Relaxed structures: Pb3O4

In Pb3O4, one Pb atom in 12 (3-fold site) was replaced by Ca or Lu. All runs used one cell of 28 atoms, in which the atoms and the lattice relaxed.

Pb3O4 (P42/mbc), relaxed in PBEsol:
{"group": "P4_2/mbc", "cell": {"a": 8.837, "c": 6.669}, "sites": [["O", "8g", 0.1721, 0.3279, 0.25], ["O", "8h", 0.0929, 0.637, 0], ["Pb", "4d", 0, 0.5, 0.25], ["Pb", "8h", 0.1433, 0.1637, 0]]}

Pb3O4 (P42/mbc), relaxed in PBE0-1/3+SOC:
{"group": "P4_2/mbc", "cell": {"a": 8.907, "c": 6.539}, "sites": [["O", "8g", 0.1693, 0.3307, 0.25], ["O", "8h", 0.0967, 0.6286, 0], ["Pb", "4d", 0, 0.5, 0.25], ["Pb", "8h", 0.1472, 0.1662, 0]]}

Ca substituting for Pb (3-fold site) in Pb3O4 (P42/mbc), 1 in 12, relaxed in PBEsol:
28
Lattice="0 0 6.831 6.9091 -0.0038 0 -0.0066 9.9521 0" pbc="T T T"
O 2.302 0.909 0
Ca 0.128 1.973 0
Pb 3.707 3.047 0
O 5.847 4.034 0
O 0.988 5.955 0
Pb 3.236 6.823 0
Pb 6.705 8.097 0
O 4.456 8.932 0
O 4.8 1.722 1.494
Pb 3.469 0.01 1.697
Pb 6.856 4.98 1.72
O 5.845 6.883 1.737
O 2.396 8.071 1.744
O 0.989 3.098 1.795
O 2.342 0.879 3.415
Pb 6.205 1.887 3.415
Pb 2.58 3.205 3.415
O 5.647 4.181 3.415
O 1.191 5.754 3.415
Pb 4.148 6.894 3.415
Pb 0.721 8.056 3.415
O 4.638 9.163 3.415
O 0.989 3.098 5.036
Pb 3.469 0.01 5.134
Pb 6.856 4.98 5.111
O 5.845 6.883 5.094
O 2.396 8.071 5.087
O 4.8 1.722 5.337

Lu substituting for Pb (3-fold site) in Pb3O4 (P42/mbc), 1 in 12, relaxed in PBEsol:
28
Lattice="0 0 6.7777 7.845 -0.0228 0 -0.0283 9.6501 0" pbc="T T T"
O 2.798 0.941 0
Lu 1.013 2.068 0
Pb 4.816 3.079 0
O 7.054 3.456 0
O 0.849 5.967 0
Pb 3.125 6.547 0
Pb 7.017 7.899 0
O 4.759 8.55 0
O 5.202 1.658 1.685
O 1.445 3.123 1.693
Pb 7.813 4.83 1.725
O 6.425 6.561 1.676
O 2.589 7.88 1.744
Pb 3.842 9.616 1.708
O 2.706 0.834 3.389
Pb 6.682 1.633 3.389
Pb 2.923 3.154 3.389
O 6.605 3.939 3.389
O 1.197 5.665 3.389
Pb 4.942 6.548 3.389
Pb 1.047 7.939 3.389
O 5.086 8.853 3.389
O 2.589 7.88 5.034
O 5.202 1.658 5.093
O 1.445 3.123 5.085
Pb 7.813 4.83 5.053
O 6.425 6.561 5.102
Pb 3.842 9.616 5.069

Lu substituting for Pb (3-fold site) in Pb3O4 (P42/mbc), 1 in 12, relaxed in r2SCAN:
28
Lattice="0 0 6.7338 8.2336 -0.0199 0 -0.0266 9.479 0" pbc="T T T"
O 3.005 0.963 0
Lu 1.171 2.021 0
Pb 5.241 3.061 0
O 7.5 3.292 0
O 0.839 5.89 0
Pb 3.111 6.389 0
Pb 7.208 7.81 0
O 4.949 8.362 0
O 5.452 1.609 1.68
O 1.534 3.11 1.691
Pb 8.21 4.743 1.712
O 6.741 6.414 1.654
O 2.69 7.781 1.716
Pb 4.034 9.446 1.692
O 2.913 0.849 3.367
Pb 6.932 1.53 3.367
Pb 3.01 3.169 3.367
O 7.011 3.845 3.367
O 1.178 5.61 3.367
Pb 5.278 6.357 3.367
Pb 1.174 7.878 3.367
O 5.263 8.657 3.367
O 1.534 3.11 5.043
Pb 8.21 4.743 5.022
O 2.69 7.781 5.017
Pb 4.034 9.446 5.042
O 5.452 1.609 5.054
O 6.741 6.414 5.079
